Relaxed structures: HfMo3N4

A uniaxial stress strained HfMo3N4 along [001]. Positive strain is tensile. Indices refer to the conventional cell of the ordered crystal (C2/m). On the hexagonal axes of the simpler crystal in which Mo and Hf aren't told apart, [001] is of the type <10-10>. The atoms and the rest of the lattice relaxed, so that the only stress is the imposed one.

HfMo3N4 (C2/m), unstable to distortion according to a learned potential, relaxed in r2SCAN (VASP):
{"group": "C2/m", "cell": {"a": 12.405, "b": 2.937, "c": 5.007, "beta": 113.26}, "sites": [["Hf", "2a", 0, 0, 0], ["Mo", "2d", 0, 0.5, 0.5], ["Mo", "4i", 0.2494, 0.5, 0.7274], ["N", "4i", 0.1242, 0, 0.4631], ["N", "4i", 0.1309, 0.5, 0.9678]]}

HfMo3N4 (C2/m), unstable to distortion according to a learned potential, relaxed in PBEsol (VASP):
{"group": "C2/m", "cell": {"a": 12.376, "b": 2.903, "c": 4.96, "beta": 113.28}, "sites": [["Hf", "2a", 0, 0, 0], ["Mo", "2d", 0, 0.5, 0.5], ["Mo", "4i", 0.2494, 0.5, 0.7348], ["N", "4i", 0.1251, 0, 0.4642], ["N", "4i", 0.1302, 0.5, 0.9635]]}

HfMo3N4 (C2/m), -1% uniaxial strain along [001], relaxed in r2SCAN (VASP):
{"group": "C2/m", "cell": {"a": 12.405, "b": 2.945, "c": 4.957, "beta": 113.01}, "sites": [["Hf", "2a", 0, 0, 0], ["Mo", "2d", 0, 0.5, 0.5], ["Mo", "4i", 0.2494, 0.5, 0.7286], ["N", "4i", 0.1243, 0, 0.4651], ["N", "4i", 0.1308, 0.5, 0.9689]]}

HfMo3N4 (C2/m), -1% uniaxial strain along [001], relaxed in PBEsol (VASP):
{"group": "C2/m", "cell": {"a": 12.374, "b": 2.913, "c": 4.911, "beta": 113.02}, "sites": [["Hf", "2a", 0, 0, 0], ["Mo", "2d", 0, 0.5, 0.5], ["Mo", "4i", 0.2494, 0.5, 0.7365], ["N", "4i", 0.1253, 0, 0.4662], ["N", "4i", 0.13, 0.5, 0.9651]]}

HfMo3N4 (C2/m), -2% uniaxial strain along [001], relaxed in r2SCAN (VASP):
{"group": "C2/m", "cell": {"a": 12.406, "b": 2.952, "c": 4.907, "beta": 112.76}, "sites": [["Hf", "2a", 0, 0, 0], ["Mo", "2d", 0, 0.5, 0.5], ["Mo", "4i", 0.2494, 0.5, 0.7299], ["N", "4i", 0.1245, 0, 0.4671], ["N", "4i", 0.1308, 0.5, 0.97]]}

HfMo3N4 (C2/m), -2% uniaxial strain along [001], relaxed in PBEsol (VASP):
{"group": "C2/m", "cell": {"a": 12.372, "b": 2.921, "c": 4.861, "beta": 112.77}, "sites": [["Hf", "2a", 0, 0, 0], ["Mo", "2d", 0, 0.5, 0.5], ["Mo", "4i", 0.2494, 0.5, 0.7379], ["N", "4i", 0.1254, 0, 0.468], ["N", "4i", 0.1299, 0.5, 0.9665]]}

HfMo3N4 (C2/m), -3% uniaxial strain along [001], relaxed in r2SCAN (VASP):
{"group": "C2/m", "cell": {"a": 12.407, "b": 2.96, "c": 4.856, "beta": 112.52}, "sites": [["Hf", "2a", 0, 0, 0], ["Mo", "2d", 0, 0.5, 0.5], ["Mo", "4i", 0.2494, 0.5, 0.7313], ["N", "4i", 0.1247, 0, 0.469], ["N", "4i", 0.1307, 0.5, 0.9713]]}

HfMo3N4 (C2/m), -3% uniaxial strain along [001], relaxed in PBEsol (VASP):
{"group": "C2/m", "cell": {"a": 12.372, "b": 2.93, "c": 4.812, "beta": 112.52}, "sites": [["Hf", "2a", 0, 0, 0], ["Mo", "2d", 0, 0.5, 0.5], ["Mo", "4i", 0.2495, 0.5, 0.7392], ["N", "4i", 0.1256, 0, 0.47], ["N", "4i", 0.1298, 0.5, 0.9681]]}

HfMo3N4 (C2/m), -3% uniaxial strain along [001], other dimensions held, relaxed in r2SCAN (VASP):
{"group": "C2/m", "cell": {"a": 12.347, "b": 2.937, "c": 4.856, "beta": 112.63}, "sites": [["Hf", "2a", 0, 0, 0], ["Mo", "2d", 0, 0.5, 0.5], ["Mo", "4i", 0.2495, 0.5, 0.7316], ["N", "4i", 0.1246, 0, 0.4682], ["N", "4i", 0.1306, 0.5, 0.9702]]}

HfMo3N4 (C2/m), -3% uniaxial strain along [001], other dimensions held, relaxed in PBEsol (VASP):
{"group": "C2/m", "cell": {"a": 12.317, "b": 2.903, "c": 4.812, "beta": 112.66}, "sites": [["Hf", "2a", 0, 0, 0], ["Mo", "2d", 0, 0.5, 0.5], ["Mo", "4i", 0.2495, 0.5, 0.7397], ["N", "4i", 0.1255, 0, 0.4691], ["N", "4i", 0.1297, 0.5, 0.9669]]}
